Relaxed structures: NbWO4

A uniaxial stress strained NbWO4 along [100]. Positive strain is tensile. Indices refer to the conventional cell of the ordered crystal (Cmmm). On the tetragonal axes of the simpler crystal in which Nb and W aren't told apart, [100] is of the type <110>. The atoms and the rest of the lattice relaxed, so that the only stress is the imposed one.

NbWO4 (Cmmm), -1.5% uniaxial strain along [100], relaxed in PBEsol (VASP):
{"group": "Cmmm", "cell": {"a": 6.878, "b": 7.035, "c": 2.786}, "sites": [["Nb", "2a", 0, 0, 0], ["O", "4h", 0.2183, 0, 0.5], ["O", "4i", 0, 0.2883, 0], ["W", "2c", 0, 0.5, 0.5]]}

NbWO4 (Cmmm), -0.75% uniaxial strain along [100], relaxed in PBEsol (VASP):
{"group": "Cmmm", "cell": {"a": 6.93, "b": 7.042, "c": 2.775}, "sites": [["Nb", "2a", 0, 0, 0], ["O", "4h", 0.2191, 0, 0.5], ["O", "4i", 0, 0.2879, 0], ["W", "2c", 0, 0.5, 0.5]]}

NbWO4 (Cmmm), +0.75% uniaxial strain along [100], relaxed in PBEsol (VASP):
{"group": "Cmmm", "cell": {"a": 7.035, "b": 7.043, "c": 2.758}, "sites": [["Nb", "2a", 0, 0, 0], ["O", "4h", 0.2203, 0, 0.5], ["O", "4i", 0, 0.2876, 0], ["W", "2c", 0, 0.5, 0.5]]}

NbWO4 (Cmmm), +1.5% uniaxial strain along [100], relaxed in PBEsol (VASP):
{"group": "Cmmm", "cell": {"a": 7.047, "b": 7.087, "c": 2.749}, "sites": [["Nb", "2a", 0, 0, 0], ["O", "4g", 0.2127, 0.5, 0], ["O", "4j", 0, 0.2209, 0.5], ["W", "2c", 0, 0.5, 0.5]]}

NbWO4 (Cmmm), +1.5% uniaxial strain along [100], other dimensions held, relaxed in PBEsol (VASP):
{"group": "Cmmm", "cell": {"a": 7.042, "b": 7.087, "c": 2.766}, "sites": [["Nb", "2a", 0, 0, 0], ["O", "4g", 0.2122, 0.5, 0], ["O", "4j", 0, 0.2206, 0.5], ["W", "2c", 0, 0.5, 0.5]]}
